Relaxed structures: ScAuSn

In ScAuSn, a fraction x of the Sc atoms was replaced by Lu. Every composition used one cell of 12 atoms with 4 of these sites, and the atoms and the lattice relaxed.

LuScAu2Sn2 (P-4m2), relaxed in PBE:
{"group": "P-4m2", "cell": {"a": 4.659, "c": 6.585}, "sites": [["Au", "2g", 0, 0.5, 0.743], ["Lu", "1b", 0.5, 0.5, 0], ["Sc", "1d", 0, 0, 0.5], ["Sn", "1a", 0, 0, 0], ["Sn", "1c", 0.5, 0.5, 0.5]]}
